Computed properties of MnFe3Co4 (Cm)

The starting structure is that of Fe (Im-3m), with 1/2 of the Fe replaced by Co and 1/8 of the Fe replaced by Mn in one ordered arrangement.

PBEsol: plane-wave DFT (VASP), gave the structure

Computing times, on virtual CPUs of a shared server
Method | k-points | One run
PBEsol (VASP) | 10×10×9 | 2.7 min on 16 CPUs
One run is the wall time to compute the 8-atom cell from scratch, at fixed geometry with those k-points, plus any analysis of its bands, orbitals and charges, which differs between methods.

The density of states is a broadened average over interpolated bands, and can be 20% or more from the value at the Fermi level itself. The formation energy's elemental references include antiferromagnetic fcc Mn. Bulk MnFe3Co4 was computed with parallel spins. At its relaxed geometry under PBEsol, one antiparallel start ends about 160 meV per magnetic atom higher, and no other order was tried.

Property | PBEsol
Formation energy (eV/atom) | 0.056
Spin moment per atom (μB) | 2.11
Volume per atom (Å³) | 10.94
Density of states at E_F (states/eV per atom) | 1.05

It has no band gap in PBEsol, and the states at the Fermi level are mainly Co d and Fe d. In Quantum ESPRESSO, PBEsol gives a density of states at E_F of 0.93 states/eV per atom. The machine-learned potential SevenNet-l3i5 has no result, as it relaxes the parent to another structure. The force field MEAM has no result, as it relaxes the parent to another structure.

In PBEsol it is unstable against its elements.

The crystal is monoclinic (Cm). Its primitive cell in POSCAR format:
MnFe3Co4
1.0
-4.6315 0 0
2.0946 -4.1307 0
0.8322 1.3551 4.5729
Mn Fe Co
1 3 4
Direct
0.4992 0.4992 0.0012
0.5023 0.5023 0.5015
0.9954 0.4995 0.7488
0.4995 0.9954 0.7488
0.998 0.998 0.002
0.4999 0.0018 0.2496
0.0038 0.0038 0.4985
0.0018 0.4999 0.2496